Crystal record: TaNbRe2 (C2/m)

This crystal was derived from TaNbW2 (C2/m; itself made from W by substitution) by replacing W by Re.

How was it computed?
Structure relaxed by PBEsol in the program VASP. Also run on that structure: r2SCAN (VASP). Relaxed separately: the machine-learned potential PET-OMat-S.

Computing times, on virtual CPUs of a shared server
Method | k-points | One run
PBEsol (VASP) | 9×9×15 | 4.2 min on 2 CPUs
r2SCAN (VASP) | 9×9×15 | 4.6 min on 4 CPUs
PET-OMat-S | n/a | under 1 s on 1 CPU
One run is the wall time to compute the 4-atom cell from scratch, at fixed geometry with those k-points, plus any analysis of its bands, orbitals and charges, which differs between methods.

The density of states is a broadened average over interpolated bands, and can be 20% or more from the value at the Fermi level itself. The Fermi velocity is from interpolated bands, which at times puts it 10 to 20% too low.

Where are the atoms?
The crystal is monoclinic (C2/m). Its primitive cell in POSCAR format:
TaNbRe2
1.0
2.7519 -4.4472 -0.0151
2.7519 4.4472 -0.0151
-0.9315 0 2.5979
Nb Ta Re
1 1 2
Direct
0.5 0.5 0
0 0 0
0.5 0 0.5
0 0.5 0.5

What does the calculation predict?
Property | PBEsol | PET-OMat-S | r2SCAN
Formation energy (eV/atom) | −0.174 | −0.172 | n/a
Volume per atom (Å³) | 15.87 | 16.46 | n/a
Bulk modulus (GPa) | n/a | 266 | n/a
Density of states at E_F (states/eV per atom) | 0.56 | n/a | 0.50
Mean Fermi velocity (10⁵ m/s) | 6.5 | n/a | 6.9

It has no band gap in PBEsol.

What is known of its stability?
At 0 K, PET-OMat-S finds no imaginary vibration in a supercell of 64 atoms.